Relaxed structures: Sc5Sn3

One point defect at a time was put into Sc5Sn3: Sc vacancy (15-fold site); Sn vacancy; H interstitial. The perfect cell has 32 atoms. Its lattice was held, and the atoms relaxed.

Sc5Sn3 (P63/mcm), relaxed in r2SCAN+SOC:
{"group": "P6_3/mcm", "cell": {"a": 8.421, "c": 6.096}, "sites": [["Sc", "4d", "1/3", "2/3", 0], ["Sc", "6g", 0, 0.2373, 0.25], ["Sn", "6g", 0, 0.3939, 0.75]]}

A neutral Sc vacancy (15-fold site) in Sc5Sn3 (P63/mcm), 32-atom cell, relaxed in r2SCAN:
{"group": "Amm2", "cell": {"a": 12.189, "b": 14.59, "c": 8.424}, "sites": [["Sc", "2a", 0, 0, 0.2395], ["Sc", "4c", 0.2492, 0, 0.7589], ["Sc", "4d", 0, 0.1186, 0.8811], ["Sc", "4e", 0.5, 0.124, 0.8758], ["Sc", "8f", 0.1246, 0.1675, 0.5005], ["Sc", "8f", 0.249, 0.1193, 0.1204], ["Sc", "8f", 0.376, 0.1664, 0.4997], ["Sn", "2a", 0, 0, 0.6056], ["Sn", "2b", 0.5, 0, 0.6115], ["Sn", "4c", 0.2465, 0, 0.3959], ["Sn", "4d", 0, 0.1968, 0.1979], ["Sn", "4e", 0.5, 0.1882, 0.1955], ["Sn", "8f", 0.2497, 0.1966, 0.8035]]}

A neutral Sc vacancy (15-fold site) in Sc5Sn3 (P63/mcm), 32-atom cell, relaxed in PBEsol:
{"group": "Amm2", "cell": {"a": 12.02, "b": 14.463, "c": 8.35}, "sites": [["Sc", "2b", 0.5, 0, 0.2378], ["Sc", "4c", 0.2513, 0, 0.7585], ["Sc", "4d", 0, 0.1248, 0.8742], ["Sc", "4e", 0.5, 0.1183, 0.8814], ["Sc", "8f", 0.1241, 0.168, 0.5011], ["Sc", "8f", 0.252, 0.1195, 0.1205], ["Sc", "8f", 0.3752, 0.1672, 0.5004], ["Sn", "2a", 0, 0, 0.6089], ["Sn", "2b", 0.5, 0, 0.6041], ["Sn", "4c", 0.2515, 0, 0.397], ["Sn", "4d", 0, 0.1858, 0.1965], ["Sn", "4e", 0.5, 0.1973, 0.1982], ["Sn", "8f", 0.2509, 0.1969, 0.8034]]}

A neutral Sc vacancy (15-fold site) in Sc5Sn3 (P63/mcm), 32-atom cell, relaxed in r2SCAN+SOC:
{"group": "Amm2", "cell": {"a": 12.191, "b": 14.585, "c": 8.421}, "sites": [["Sc", "2a", 0, 0, 0.2396], ["Sc", "4c", 0.2493, 0, 0.7589], ["Sc", "4d", 0, 0.1186, 0.881], ["Sc", "4e", 0.5, 0.124, 0.8759], ["Sc", "8f", 0.1246, 0.1675, 0.5005], ["Sc", "8f", 0.249, 0.1194, 0.1205], ["Sc", "8f", 0.376, 0.1664, 0.4997], ["Sn", "2a", 0, 0, 0.6056], ["Sn", "2b", 0.5, 0, 0.6116], ["Sn", "4c", 0.2464, 0, 0.3959], ["Sn", "4d", 0, 0.1968, 0.1978], ["Sn", "4e", 0.5, 0.1882, 0.1956], ["Sn", "8f", 0.2497, 0.1966, 0.8035]]}

A neutral Sn vacancy in Sc5Sn3 (P63/mcm), 32-atom cell, relaxed in r2SCAN:
{"group": "Amm2", "cell": {"a": 12.189, "b": 14.59, "c": 8.424}, "sites": [["Sc", "2a", 0, 0, 0.2396], ["Sc", "2b", 0.5, 0, 0.23], ["Sc", "4c", 0.2412, 0, 0.7615], ["Sc", "4d", 0, 0.1193, 0.8815], ["Sc", "4e", 0.5, 0.1188, 0.8749], ["Sc", "8f", 0.1259, 0.1672, 0.5001], ["Sc", "8f", 0.2513, 0.1184, 0.1185], ["Sc", "8f", 0.3761, 0.1655, 0.5037], ["Sn", "2a", 0, 0, 0.6066], ["Sn", "4c", 0.2551, 0, 0.3961], ["Sn", "4d", 0, 0.1967, 0.1976], ["Sn", "4e", 0.5, 0.1961, 0.1959], ["Sn", "8f", 0.2512, 0.1972, 0.8037]]}

A neutral Sn vacancy in Sc5Sn3 (P63/mcm), 32-atom cell, relaxed in PBEsol:
{"group": "Amm2", "cell": {"a": 12.02, "b": 14.463, "c": 8.35}, "sites": [["Sc", "2a", 0, 0, 0.2289], ["Sc", "2b", 0.5, 0, 0.2385], ["Sc", "4c", 0.2577, 0, 0.7624], ["Sc", "4d", 0, 0.1181, 0.8759], ["Sc", "4e", 0.5, 0.1188, 0.8817], ["Sc", "8f", 0.1238, 0.1641, 0.5037], ["Sc", "8f", 0.2485, 0.118, 0.1178], ["Sc", "8f", 0.374, 0.1674, 0.5003], ["Sn", "2b", 0.5, 0, 0.6053], ["Sn", "4c", 0.2469, 0, 0.3962], ["Sn", "4d", 0, 0.1971, 0.1962], ["Sn", "4e", 0.5, 0.1972, 0.1982], ["Sn", "8f", 0.2483, 0.198, 0.8033]]}

A neutral Sn vacancy in Sc5Sn3 (P63/mcm), 32-atom cell, relaxed in r2SCAN+SOC:
{"group": "Amm2", "cell": {"a": 12.191, "b": 14.585, "c": 8.421}, "sites": [["Sc", "2a", 0, 0, 0.2396], ["Sc", "2b", 0.5, 0, 0.2302], ["Sc", "4c", 0.2411, 0, 0.7615], ["Sc", "4d", 0, 0.1193, 0.8814], ["Sc", "4e", 0.5, 0.1188, 0.8748], ["Sc", "8f", 0.1259, 0.1672, 0.5001], ["Sc", "8f", 0.2513, 0.1185, 0.1186], ["Sc", "8f", 0.3761, 0.1656, 0.5037], ["Sn", "2a", 0, 0, 0.6066], ["Sn", "4c", 0.2552, 0, 0.3961], ["Sn", "4d", 0, 0.1967, 0.1976], ["Sn", "4e", 0.5, 0.1961, 0.1959], ["Sn", "8f", 0.2512, 0.1971, 0.8037]]}

A neutral H interstitial in Sc5Sn3 (P63/mcm), 32-atom cell, relaxed in r2SCAN:
{"group": "P-31m", "cell": {"a": 8.424, "c": 12.189}, "sites": [["H", "1a", 0, 0, 0], ["Sc", "2c", "1/3", "2/3", 0], ["Sc", "2d", "1/3", "2/3", 0.5], ["Sc", "4h", "1/3", "2/3", 0.2496], ["Sc", "6k", 0, 0.2381, 0.6254], ["Sc", "6k", 0, 0.2397, 0.1252], ["Sn", "6k", 0, 0.3926, 0.875], ["Sn", "6k", 0, 0.3935, 0.3747]]}

A neutral H interstitial in Sc5Sn3 (P63/mcm), 32-atom cell, relaxed in PBEsol:
{"group": "P-31m", "cell": {"a": 8.35, "c": 12.02}, "sites": [["H", "1a", 0, 0, 0], ["Sc", "2c", "1/3", "2/3", 0], ["Sc", "2d", "1/3", "2/3", 0.5], ["Sc", "4h", "1/3", "2/3", 0.2496], ["Sc", "6k", 0, 0.2372, 0.6252], ["Sc", "6k", 0, 0.2385, 0.1251], ["Sn", "6k", 0, 0.3939, 0.875], ["Sn", "6k", 0, 0.3947, 0.3747]]}

A neutral H interstitial in Sc5Sn3 (P63/mcm), 32-atom cell, relaxed in r2SCAN+SOC:
{"group": "P-31m", "cell": {"a": 8.421, "c": 12.191}, "sites": [["H", "1a", 0, 0, 0], ["Sc", "2c", "1/3", "2/3", 0], ["Sc", "2d", "1/3", "2/3", 0.5], ["Sc", "4h", "1/3", "2/3", 0.2496], ["Sc", "6k", 0, 0.2381, 0.6254], ["Sc", "6k", 0, 0.2397, 0.1252], ["Sn", "6k", 0, 0.3926, 0.875], ["Sn", "6k", 0, 0.3935, 0.3747]]}
